Co2Ni3Si10 (Immm)

The starting structure is that of NiSi2 (Fm-3m), with 2/5 of the Ni replaced by Co in one ordered arrangement.

PBEsol: plane-wave DFT (VASP), gave the structure
MACE-MPA-0: machine-learned potential, relaxed for itself

Computing times, on virtual CPUs of a shared server
Method | k-points | One run
PBEsol (VASP) | 8×8×8 | 4.5 min on 4 CPUs
MACE-MPA-0 | n/a | under 1 s on 1 CPU
One run is the wall time to compute the 15-atom cell from scratch, at fixed geometry with those k-points, plus any analysis of its bands, orbitals and charges, which differs between methods.

The density of states is a broadened average over interpolated bands, and can be 20% or more from the value at the Fermi level itself. The properties listed below are for a state with no moment on Co or Ni.

The crystal is orthorhombic (Immm). Its primitive cell in POSCAR format:
Co2Ni3Si10
1.0
0 0 -3.7789
5.334 0 0
-2.667 -9.4374 1.8895
Si Co Ni
10 2 3
Direct
0 0.2457 0
0.801 0.552 0.6019
0.801 0.0499 0.6019
0.5995 0.3458 0.1989
0.5995 0.8532 0.1989
0.4005 0.1468 0.8011
0.4005 0.6542 0.8011
0.199 0.9501 0.3981
0.199 0.448 0.3981
0 0.7543 0
0.1006 0.1006 0.2013
0.8994 0.8994 0.7987
0.7001 0.7001 0.4003
0.5 0.5 0
0.2999 0.2999 0.5997

Method | Formation energy (eV/atom) | Volume per atom (Å³) | Bulk modulus (GPa) | Density of states within 0.4 eV of E_F (states/eV per atom)
PBEsol | −0.546 | 12.68 | n/a | 0.17
MACE-MPA-0 | −0.432 | 13.19 | 187 | n/a

It has no band gap in PBEsol, and the states at the Fermi level are mainly Si p, Ni d and Co d. The tight-binding model GFN1-xTB disagrees on the volume per atom, giving 14.30 Å³.

At 0 K, MACE-MPA-0 finds no imaginary vibration in a supercell of 60 atoms.